Relaxed structures: TiTaCo2Si2

Biaxial strain was applied to TiTaCo2Si2 in the (010) plane. Positive strain is tensile. Indices refer to the conventional cell of the ordered crystal (Amm2). The atoms and the rest of the lattice relaxed, so that the only stress is the imposed one.

TiTaCo2Si2 (Amm2), relaxed in r2SCAN (our DFT code):
{"group": "Amm2", "cell": {"a": 3.827, "b": 3.208, "c": 12.663}, "sites": [["Co", "2a", 0, 0, 0.3899], ["Co", "2b", 0.5, 0, 0.2505], ["Si", "2a", 0, 0, 0.7533], ["Si", "2b", 0.5, 0, 0.6089], ["Ta", "2b", 0.5, 0, 0.9145], ["Ti", "2a", 0, 0, 0.083]]}

TiTaCo2Si2 (Amm2), relaxed in PBEsol (our DFT code):
{"group": "Amm2", "cell": {"a": 3.821, "b": 3.223, "c": 12.489}, "sites": [["Co", "2a", 0, 0, 0.3922], ["Co", "2b", 0.5, 0, 0.2506], ["Si", "2a", 0, 0, 0.7533], ["Si", "2b", 0.5, 0, 0.6064], ["Ta", "2b", 0.5, 0, 0.9144], ["Ti", "2a", 0, 0, 0.0831]]}

TiTaCo2Si2 (Amm2), relaxed in rev-vdW-DF2 (VASP):
{"group": "Amm2", "cell": {"a": 3.831, "b": 3.267, "c": 12.519}, "sites": [["Co", "2a", 0, 0, 0.607], ["Co", "2b", 0.5, 0, 0.7494], ["Si", "2a", 0, 0, 0.2463], ["Si", "2b", 0.5, 0, 0.3953], ["Ta", "2b", 0.5, 0, 0.0858], ["Ti", "2a", 0, 0, 0.9162]]}

TiTaCo2Si2 (Amm2), relaxed in r2SCAN+SOC (our DFT code):
{"group": "Amm2", "cell": {"a": 3.823, "b": 3.212, "c": 12.654}, "sites": [["Co", "2a", 0, 0, 0.61], ["Co", "2b", 0.5, 0, 0.7494], ["Si", "2a", 0, 0, 0.2468], ["Si", "2b", 0.5, 0, 0.3911], ["Ta", "2b", 0.5, 0, 0.0857], ["Ti", "2a", 0, 0, 0.917]]}

TiTaCo2Si2 (Amm2), relaxed in MS1 (VASP):
{"group": "Amm2", "cell": {"a": 3.829, "b": 3.199, "c": 12.655}, "sites": [["Co", "2a", 0, 0, 0.3902], ["Co", "2b", 0.5, 0, 0.2515], ["Si", "2a", 0, 0, 0.7538], ["Si", "2b", 0.5, 0, 0.6081], ["Ta", "2b", 0.5, 0, 0.9142], ["Ti", "2a", 0, 0, 0.0821]]}

TiTaCo2Si2 (Amm2), relaxed in HSE06 (our DFT code):
{"group": "Amm2", "cell": {"a": 3.829, "b": 3.154, "c": 12.77}, "sites": [["Co", "2a", 0, 0, 0.3875], ["Co", "2b", 0.5, 0, 0.2505], ["Si", "2a", 0, 0, 0.754], ["Si", "2b", 0.5, 0, 0.6096], ["Ta", "2b", 0.5, 0, 0.9152], ["Ti", "2a", 0, 0, 0.0832]]}

TiTaCo2Si2 (Amm2), -1.2% biaxial strain in the (010) plane, relaxed in r2SCAN (our DFT code):
{"group": "Amm2", "cell": {"a": 3.781, "b": 3.269, "c": 12.511}, "sites": [["Co", "2a", 0, 0, 0.3917], ["Co", "2b", 0.5, 0, 0.2503], ["Si", "2a", 0, 0, 0.7529], ["Si", "2b", 0.5, 0, 0.6073], ["Ta", "2b", 0.5, 0, 0.9139], ["Ti", "2a", 0, 0, 0.0839]]}

TiTaCo2Si2 (Amm2), -1.2% biaxial strain in the (010) plane, relaxed in PBEsol (our DFT code):
{"group": "Amm2", "cell": {"a": 3.775, "b": 3.285, "c": 12.34}, "sites": [["Co", "2a", 0, 0, 0.3942], ["Co", "2b", 0.5, 0, 0.2504], ["Si", "2a", 0, 0, 0.7531], ["Si", "2b", 0.5, 0, 0.6045], ["Ta", "2b", 0.5, 0, 0.9136], ["Ti", "2a", 0, 0, 0.0842]]}

TiTaCo2Si2 (Amm2), -1.2% biaxial strain in the (010) plane, relaxed in rev-vdW-DF2 (VASP):
{"group": "Amm2", "cell": {"a": 3.785, "b": 3.329, "c": 12.368}, "sites": [["Co", "2a", 0, 0, 0.6049], ["Co", "2b", 0.5, 0, 0.7496], ["Si", "2a", 0, 0, 0.2466], ["Si", "2b", 0.5, 0, 0.3975], ["Ta", "2b", 0.5, 0, 0.0864], ["Ti", "2a", 0, 0, 0.915]]}

TiTaCo2Si2 (Amm2), -1.2% biaxial strain in the (010) plane, relaxed in r2SCAN+SOC (our DFT code):
{"group": "Amm2", "cell": {"a": 3.778, "b": 3.271, "c": 12.502}, "sites": [["Co", "2a", 0, 0, 0.3918], ["Co", "2b", 0.5, 0, 0.2504], ["Si", "2a", 0, 0, 0.7529], ["Si", "2b", 0.5, 0, 0.6073], ["Ta", "2b", 0.5, 0, 0.9138], ["Ti", "2a", 0, 0, 0.0839]]}

TiTaCo2Si2 (Amm2), -1.2% biaxial strain in the (010) plane, relaxed in MS1 (VASP):
{"group": "Amm2", "cell": {"a": 3.781, "b": 3.258, "c": 12.505}, "sites": [["Co", "2a", 0, 0, 0.6081], ["Co", "2b", 0.5, 0, 0.7487], ["Si", "2a", 0, 0, 0.2464], ["Si", "2b", 0.5, 0, 0.3935], ["Ta", "2b", 0.5, 0, 0.0862], ["Ti", "2a", 0, 0, 0.917]]}

TiTaCo2Si2 (Amm2), -2.4% biaxial strain in the (010) plane, relaxed in r2SCAN (our DFT code):
{"group": "Amm2", "cell": {"a": 3.735, "b": 3.332, "c": 12.359}, "sites": [["Co", "2a", 0, 0, 0.6061], ["Co", "2b", 0.5, 0, 0.75], ["Si", "2a", 0, 0, 0.2473], ["Si", "2b", 0.5, 0, 0.3948], ["Ta", "2b", 0.5, 0, 0.0867], ["Ti", "2a", 0, 0, 0.915]]}

TiTaCo2Si2 (Amm2), -2.4% biaxial strain in the (010) plane, relaxed in PBEsol (our DFT code):
{"group": "Amm2", "cell": {"a": 3.729, "b": 3.351, "c": 12.19}, "sites": [["Co", "2a", 0, 0, 0.6032], ["Co", "2b", 0.5, 0, 0.7499], ["Si", "2a", 0, 0, 0.2471], ["Si", "2b", 0.5, 0, 0.3983], ["Ta", "2b", 0.5, 0, 0.0871], ["Ti", "2a", 0, 0, 0.9144]]}

TiTaCo2Si2 (Amm2), -2.4% biaxial strain in the (010) plane, relaxed in rev-vdW-DF2 (VASP):
{"group": "Amm2", "cell": {"a": 3.739, "b": 3.403, "c": 12.217}, "sites": [["Co", "2a", 0, 0, 0.6014], ["Co", "2b", 0.5, 0, 0.7497], ["Si", "2a", 0, 0, 0.2467], ["Si", "2b", 0.5, 0, 0.4017], ["Ta", "2b", 0.5, 0, 0.0874], ["Ti", "2a", 0, 0, 0.9132]]}

TiTaCo2Si2 (Amm2), -2.4% biaxial strain in the (010) plane, relaxed in r2SCAN+SOC (our DFT code):
{"group": "Amm2", "cell": {"a": 3.732, "b": 3.334, "c": 12.35}, "sites": [["Co", "2a", 0, 0, 0.606], ["Co", "2b", 0.5, 0, 0.7499], ["Si", "2a", 0, 0, 0.2474], ["Si", "2b", 0.5, 0, 0.395], ["Ta", "2b", 0.5, 0, 0.0868], ["Ti", "2a", 0, 0, 0.915]]}

TiTaCo2Si2 (Amm2), -2.4% biaxial strain in the (010) plane, relaxed in MS1 (VASP):
{"group": "Amm2", "cell": {"a": 3.735, "b": 3.321, "c": 12.353}, "sites": [["Co", "2a", 0, 0, 0.6063], ["Co", "2b", 0.5, 0, 0.7489], ["Si", "2a", 0, 0, 0.2467], ["Si", "2b", 0.5, 0, 0.3955], ["Ta", "2b", 0.5, 0, 0.0867], ["Ti", "2a", 0, 0, 0.9159]]}

TiTaCo2Si2 (Amm2), -3.6% biaxial strain in the (010) plane, relaxed in r2SCAN (our DFT code):
{"group": "Amm2", "cell": {"a": 3.689, "b": 3.407, "c": 12.207}, "sites": [["Co", "2a", 0, 0, 0.6024], ["Co", "2b", 0.5, 0, 0.7501], ["Si", "2a", 0, 0, 0.2475], ["Si", "2b", 0.5, 0, 0.399], ["Ta", "2b", 0.5, 0, 0.0876], ["Ti", "2a", 0, 0, 0.9134]]}

TiTaCo2Si2 (Amm2), -3.6% biaxial strain in the (010) plane, relaxed in PBEsol (our DFT code):
{"group": "Amm2", "cell": {"a": 3.683, "b": 3.437, "c": 12.04}, "sites": [["Co", "2a", 0, 0, 0.4018], ["Co", "2b", 0.5, 0, 0.2501], ["Si", "2a", 0, 0, 0.7529], ["Si", "2b", 0.5, 0, 0.5952], ["Ta", "2b", 0.5, 0, 0.9119], ["Ti", "2a", 0, 0, 0.088]]}

TiTaCo2Si2 (Amm2), -3.6% biaxial strain in the (010) plane, relaxed in rev-vdW-DF2 (VASP):
{"group": "Amm2", "cell": {"a": 3.693, "b": 3.512, "c": 12.067}, "sites": [["Co", "2a", 0, 0, 0.5938], ["Co", "2b", 0.5, 0, 0.7489], ["Si", "2a", 0, 0, 0.2463], ["Si", "2b", 0.5, 0, 0.4136], ["Ta", "2b", 0.5, 0, 0.0885], ["Ti", "2a", 0, 0, 0.9088]]}

TiTaCo2Si2 (Amm2), -3.6% biaxial strain in the (010) plane, relaxed in r2SCAN+SOC (our DFT code):
{"group": "Amm2", "cell": {"a": 3.686, "b": 3.412, "c": 12.198}, "sites": [["Co", "2a", 0, 0, 0.602], ["Co", "2b", 0.5, 0, 0.75], ["Si", "2a", 0, 0, 0.2475], ["Si", "2b", 0.5, 0, 0.3995], ["Ta", "2b", 0.5, 0, 0.0877], ["Ti", "2a", 0, 0, 0.9132]]}

TiTaCo2Si2 (Amm2), -3.6% biaxial strain in the (010) plane, relaxed in MS1 (VASP):
{"group": "Amm2", "cell": {"a": 3.689, "b": 3.394, "c": 12.201}, "sites": [["Co", "2a", 0, 0, 0.6031], ["Co", "2b", 0.5, 0, 0.7489], ["Si", "2a", 0, 0, 0.247], ["Si", "2b", 0.5, 0, 0.3992], ["Ta", "2b", 0.5, 0, 0.0875], ["Ti", "2a", 0, 0, 0.9144]]}

TiTaCo2Si2 (Amm2), -3.6% biaxial strain in the (010) plane, relaxed in HSE06 (our DFT code):
{"group": "Amm2", "cell": {"a": 3.691, "b": 3.323, "c": 12.311}, "sites": [["Co", "2a", 0, 0, 0.6068], ["Co", "2b", 0.5, 0, 0.7495], ["Si", "2a", 0, 0, 0.2477], ["Si", "2b", 0.5, 0, 0.3947], ["Ta", "2b", 0.5, 0, 0.0863], ["Ti", "2a", 0, 0, 0.9151]]}

TiTaCo2Si2 (Amm2), -3.6% biaxial strain in the (010) plane, other dimensions held, relaxed in r2SCAN (our DFT code):
{"group": "Amm2", "cell": {"a": 3.689, "b": 3.208, "c": 12.207}, "sites": [["Co", "2a", 0, 0, 0.6062], ["Co", "2b", 0.5, 0, 0.75], ["Si", "2a", 0, 0, 0.2486], ["Si", "2b", 0.5, 0, 0.3935], ["Ta", "2b", 0.5, 0, 0.085], ["Ti", "2a", 0, 0, 0.9167]]}

TiTaCo2Si2 (Amm2), -3.6% biaxial strain in the (010) plane, other dimensions held, relaxed in PBEsol (our DFT code):
{"group": "Amm2", "cell": {"a": 3.683, "b": 3.223, "c": 12.04}, "sites": [["Co", "2a", 0, 0, 0.604], ["Co", "2b", 0.5, 0, 0.7501], ["Si", "2a", 0, 0, 0.2484], ["Si", "2b", 0.5, 0, 0.396], ["Ta", "2b", 0.5, 0, 0.0853], ["Ti", "2a", 0, 0, 0.9163]]}

TiTaCo2Si2 (Amm2), -3.6% biaxial strain in the (010) plane, other dimensions held, relaxed in rev-vdW-DF2 (VASP):
{"group": "Amm2", "cell": {"a": 3.693, "b": 3.267, "c": 12.067}, "sites": [["Co", "2a", 0, 0, 0.6032], ["Co", "2b", 0.5, 0, 0.7502], ["Si", "2a", 0, 0, 0.2482], ["Si", "2b", 0.5, 0, 0.3974], ["Ta", "2b", 0.5, 0, 0.0855], ["Ti", "2a", 0, 0, 0.9156]]}

TiTaCo2Si2 (Amm2), -3.6% biaxial strain in the (010) plane, other dimensions held, relaxed in r2SCAN+SOC (our DFT code):
{"group": "Amm2", "cell": {"a": 3.686, "b": 3.212, "c": 12.198}, "sites": [["Co", "2a", 0, 0, 0.606], ["Co", "2b", 0.5, 0, 0.7499], ["Si", "2a", 0, 0, 0.2486], ["Si", "2b", 0.5, 0, 0.3936], ["Ta", "2b", 0.5, 0, 0.0851], ["Ti", "2a", 0, 0, 0.9166]]}

TiTaCo2Si2 (Amm2), -3.6% biaxial strain in the (010) plane, other dimensions held, relaxed in MS1 (VASP):
{"group": "Amm2", "cell": {"a": 3.689, "b": 3.2, "c": 12.201}, "sites": [["Co", "2a", 0, 0, 0.6063], ["Co", "2b", 0.5, 0, 0.7491], ["Si", "2a", 0, 0, 0.2481], ["Si", "2b", 0.5, 0, 0.3941], ["Ta", "2b", 0.5, 0, 0.0851], ["Ti", "2a", 0, 0, 0.9173]]}
